Relaxed structures: TiNiSnS3

Sheets with different numbers of layers were taken from layered TiNiSnS3, stacked as in the bulk. Each sheet stands free in vacuum, and its atoms and in-plane lattice relaxed.

TiNiSnS3 (P21/m), relaxed in rVV10 (our DFT code):
{"group": "P2_1/m", "cell": {"a": 7.299, "b": 3.557, "c": 9.57, "beta": 111.44}, "sites": [["Ni", "2e", 0.079, 0.75, 0.1103], ["S", "2e", 0.0569, 0.75, 0.3383], ["S", "2e", 0.2445, 0.25, 0.0673], ["S", "2e", 0.4418, 0.25, 0.6152], ["Sn", "2e", 0.3271, 0.75, 0.7922], ["Ti", "2e", 0.2757, 0.25, 0.3252]]}

TiNiSnS3 (P21/m), relaxed in vdW-DF2 (VASP):
{"group": "P2_1/m", "cell": {"a": 7.621, "b": 3.655, "c": 9.933, "beta": 112.11}, "sites": [["Ni", "2e", 0.0299, 0.75, 0.1134], ["S", "2e", 0.1662, 0.75, 0.9253], ["S", "2e", 0.1665, 0.25, 0.6113], ["S", "2e", 0.2727, 0.75, 0.3336], ["Sn", "2e", 0.4351, 0.75, 0.7838], ["Ti", "2e", 0.0574, 0.25, 0.3249]]}

A sheet of TiNiSnS3 (P21/m), 1 layer, relaxed in r2SCAN+rVV10 (our DFT code):
12
Lattice="3.4727 0 0 0 9.5829 0 0 0 19.2468" pbc="T T F"
Sn 2.605 6.562 6.756
S 2.605 2.397 7.72
S 0.868 5.417 8.479
S 2.605 8.435 8.516
Ti 0.868 2.967 9.178
Ni 2.605 0.928 9.369
Ni 0.868 8.654 9.878
Ti 2.605 6.616 10.069
S 0.868 1.148 10.73
S 2.605 4.165 10.768
S 0.868 7.186 11.527
Sn 0.868 3.021 12.491

A sheet of TiNiSnS3 (P21/m), 1 layer, relaxed in rVV10 (our DFT code):
12
Lattice="3.5294 0 0 0 9.7139 0 0 0 19.2468" pbc="T T F"
Sn 2.647 6.626 6.693
S 2.647 2.448 7.697
S 0.882 5.482 8.475
S 2.647 8.544 8.493
Ti 0.882 3.006 9.168
Ni 2.647 0.951 9.364
Ni 0.882 8.763 9.883
Ti 2.647 6.708 10.078
S 0.882 1.17 10.754
S 2.647 4.232 10.772
S 0.882 7.266 11.55
Sn 0.882 3.088 12.554

A sheet of TiNiSnS3 (P21/m), 1 layer, relaxed in vdW-DF2 (VASP):
12
Lattice="3.6355 0 0 0 9.8989 0 0 0 19.2468" pbc="T T F"
Sn 2.727 6.734 6.657
S 2.727 2.511 7.657
S 0.909 5.592 8.451
S 2.727 8.672 8.519
Ti 0.909 3.066 9.109
Ni 2.727 0.988 9.342
Ni 0.909 8.911 9.905
Ti 2.727 6.833 10.138
S 0.909 1.227 10.728
S 2.727 4.307 10.795
S 0.909 7.388 11.59
Sn 0.909 3.165 12.59

A sheet of TiNiSnS3 (P21/m), 2 layers, relaxed in r2SCAN+rVV10 (our DFT code):
24
Lattice="3.4835 0 0 0 9.565 0 0 0 25.9604" pbc="T T F"
Sn 2.613 6.641 6.749
S 2.613 2.401 7.812
S 0.871 5.418 8.515
S 2.613 8.475 8.539
Ti 0.871 2.963 9.264
Ni 2.613 0.951 9.484
Ni 0.871 8.636 9.916
Ti 2.613 6.613 10.007
S 0.871 1.179 10.831
S 2.613 4.181 10.831
S 0.871 7.161 11.557
Sn 0.871 3.329 12.68
Sn 2.613 9.066 13.28
S 2.613 5.234 14.403
S 2.613 1.651 15.129
S 0.871 8.213 15.129
Ni 2.613 3.759 16.045
Ti 0.871 5.782 15.953
Ni 0.871 1.879 16.476
Ti 2.613 9.432 16.696
S 0.871 3.92 17.422
S 2.613 6.976 17.445
S 0.871 0.428 18.149
Sn 0.871 5.753 19.211

A sheet of TiNiSnS3 (P21/m), 2 layers, relaxed in rVV10 (our DFT code):
24
Lattice="3.5432 0 0 0 9.6938 0 0 0 25.9604" pbc="T T F"
Sn 2.657 6.657 6.636
S 2.657 2.412 7.767
S 0.886 5.439 8.465
S 2.657 8.548 8.465
Ti 0.886 2.967 9.229
Ni 2.657 0.938 9.465
Ni 0.886 8.701 9.86
Ti 2.657 6.659 9.961
S 0.886 1.158 10.833
S 2.657 4.21 10.798
S 0.886 7.197 11.528
Sn 0.886 3.407 12.726
Sn 2.657 9.154 13.234
S 2.657 5.365 14.432
S 2.657 1.709 15.128
S 0.886 8.351 15.163
Ti 0.886 5.903 15.999
Ni 2.657 3.861 16.101
Ni 0.886 1.93 16.496
Ti 2.657 9.595 16.732
S 0.886 4.014 17.496
S 2.657 7.123 17.495
S 0.886 0.456 18.194
Sn 0.886 5.905 19.324

A sheet of TiNiSnS3 (P21/m), 2 layers, relaxed in vdW-DF2 (VASP):
24
Lattice="3.6438 0 0 0 9.9131 0 0 0 25.9604" pbc="T T F"
Sn 2.733 6.836 6.419
S 2.733 2.555 7.53
S 0.911 5.624 8.306
S 2.733 8.757 8.291
Ti 0.911 3.094 8.976
Ni 2.733 1.047 9.237
Ni 0.911 8.936 9.678
Ti 2.733 6.883 9.85
S 0.911 1.273 10.603
S 2.733 4.363 10.672
S 0.911 7.431 11.379
Sn 0.911 3.468 12.51
Sn 2.733 9.378 13.451
S 2.733 5.415 14.581
S 0.911 8.483 15.289
S 2.733 1.659 15.358
Ti 0.911 5.962 16.11
Ni 2.733 3.91 16.282
Ni 0.911 1.885 16.724
Ti 2.733 9.751 16.985
S 0.911 4.089 17.669
S 2.733 7.222 17.654
S 0.911 0.378 18.431
Sn 0.911 6.01 19.541

A sheet of TiNiSnS3 (P21/m), 3 layers, relaxed in r2SCAN+rVV10 (our DFT code):
36
Lattice="3.499 0 0 0 9.5566 0 0 0 32.674" pbc="T T F"
Sn 2.624 6.609 6.858
S 2.624 2.353 7.934
S 0.875 5.379 8.617
S 2.624 8.435 8.65
Ti 0.875 2.92 9.38
Ni 2.624 0.914 9.61
Ni 0.875 8.586 10.032
Ti 2.624 6.567 10.102
S 2.624 4.142 10.926
S 0.875 1.139 10.959
S 0.875 7.104 11.666
Sn 0.875 3.307 12.781
Sn 2.624 9.036 13.263
S 2.624 5.231 14.483
S 2.624 1.685 15.164
S 0.875 8.221 15.174
Ti 0.875 5.771 16.014
Ni 2.624 3.77 16.142
Ni 0.875 1.884 16.532
Ti 2.624 9.44 16.66
S 0.875 3.97 17.51
S 2.624 6.99 17.5
S 0.875 0.424 18.191
Sn 0.875 6.175 19.411
Sn 2.624 2.348 19.893
S 2.624 8.107 21.008
S 0.875 1.512 21.748
S 2.624 4.515 21.715
Ni 2.624 6.625 22.642
Ti 0.875 8.644 22.572
Ni 0.875 4.74 23.064
Ti 2.624 2.734 23.294
S 0.875 6.775 24.024
S 2.624 0.276 24.057
S 0.875 3.302 24.74
Sn 0.875 8.601 25.816

A sheet of TiNiSnS3 (P21/m), 3 layers, relaxed in rVV10 (our DFT code):
36
Lattice="3.5599 0 0 0 9.6841 0 0 0 32.674" pbc="T T F"
Sn 2.67 6.603 6.697
S 2.67 2.34 7.839
S 0.89 5.374 8.515
S 2.67 8.483 8.527
Ti 0.89 2.9 9.295
Ni 2.67 0.877 9.537
Ni 0.89 8.626 9.929
Ti 2.67 6.587 10.008
S 2.67 4.146 10.846
S 0.89 1.094 10.91
S 0.89 7.113 11.586
Sn 0.89 3.356 12.778
Sn 2.67 9.096 13.181
S 2.67 5.319 14.477
S 2.67 1.705 15.119
S 0.89 8.316 15.164
Ti 0.89 5.854 16.027
Ni 2.67 3.834 16.164
Ni 0.89 1.896 16.51
Ti 2.67 9.56 16.647
S 2.67 7.097 17.51
S 0.89 4.025 17.555
S 0.89 0.411 18.197
Sn 0.89 6.318 19.493
Sn 2.67 2.374 19.896
S 2.67 8.301 21.088
S 0.89 1.584 21.828
S 2.67 4.636 21.764
Ni 2.67 6.787 22.745
Ti 0.89 8.826 22.666
Ni 0.89 4.853 23.137
Ti 2.67 2.83 23.379
S 0.89 6.931 24.147
S 2.67 0.356 24.159
S 0.89 3.389 24.835
Sn 0.89 8.811 25.977

A sheet of TiNiSnS3 (P21/m), 3 layers, relaxed in vdW-DF2 (VASP):
36
Lattice="3.6593 0 0 0 9.9137 0 0 0 32.674" pbc="T T F"
Sn 2.744 6.782 6.308
S 2.744 2.491 7.425
S 0.915 5.57 8.186
S 2.744 8.704 8.18
Ti 0.915 3.037 8.862
Ni 2.744 0.995 9.138
Ni 0.915 8.871 9.562
Ti 2.744 6.828 9.731
S 0.915 1.22 10.501
S 2.744 4.312 10.541
S 0.915 7.372 11.266
Sn 0.915 3.438 12.382
Sn 2.744 9.342 13.251
S 2.744 5.429 14.44
S 2.744 1.707 15.127
S 0.915 8.5 15.147
Ti 0.915 5.96 15.945
Ni 2.744 3.959 16.175
Ni 0.915 1.907 16.499
Ti 2.744 9.819 16.729
S 0.915 4.159 17.547
S 2.744 7.279 17.527
S 0.915 0.437 18.234
Sn 0.915 6.437 19.423
Sn 2.744 2.428 20.292
S 2.744 8.407 21.408
S 0.915 1.554 22.133
S 2.744 4.646 22.173
Ti 0.915 8.951 22.943
Ni 2.744 6.909 23.112
Ni 0.915 4.87 23.536
Ti 2.744 2.829 23.812
S 2.744 0.296 24.488
S 0.915 7.075 24.494
S 0.915 3.375 25.249
Sn 0.915 8.998 26.366
